Orthorhombic InPbBi from first principles

This crystal was derived from InSnBi (Pnma) by replacing Sn by Pb.

How was it computed?
r2SCAN: meta-GGA DFT (VASP), gave the structure
PBEsol: plane-wave DFT (GPAW), relaxed for itself
MACE-MPA-0: machine-learned potential, relaxed for itself

Computing times, on virtual CPUs of a shared Intel Xeon server
Method | k-points | One run
r2SCAN (VASP) | 4×10×3 | not given
r2SCAN (GPAW) | 4×10×3 | 22 min on 8 CPUs
PBEsol (GPAW) | 4×10×3 | 2.5 min on 8 CPUs
LAK (VASP) | 4×10×3 | not given
TM (VASP) | 4×10×3 | not given
HSE06 (VASP) | 4×10×4 | not given
MACE-MPA-0 | n/a | under 1 s on 1 CPU
One run is the wall time to compute the 12-atom cell from scratch, at fixed geometry with those k-points, plus any analysis of its bands, orbitals and charges, which differs between methods. HSE06 (VASP) takes its exact exchange from every second k-point along each axis.

The density of states is a broadened average over interpolated bands, and can be 20% or more from the value at the Fermi level itself.

Where are the atoms?
Orthorhombic, Pnma (No. 62), with a = 9.226 Å, b = 3.470 Å, c = 11.408 Å
In 4c (0.083, 1/4, 0.8390)
Pb 4c (0.082, 1/4, 0.3763)
Bi 4c (0.217, 1/4, 0.0991)

What does the calculation predict?
Property | Method and value
Formation energy (eV/atom) | r2SCAN gives 0.058, PBEsol gives 0.026, MACE-MPA-0 gives 0.017
Volume per atom (Å³) | r2SCAN gives 30.43, PBEsol gives 29.06, MACE-MPA-0 gives 31.14
Density of states within 0.4 eV of E_F (states/eV per atom) | r2SCAN gives 0.46, PBEsol gives 0.48

It has no band gap in r2SCAN, and the states at the Fermi level are mainly Bi p and Pb p. It has none in HSE06 either. With 5×13×4 k-points in place of 4×10×3, r2SCAN gives a density of states within 0.4 eV of E_F of 0.50 states/eV per atom.

What is known of its stability?
At 0 K, MACE-MPA-0 finds a vibration that is very soft or unstable. In r2SCAN it is unstable against its elements.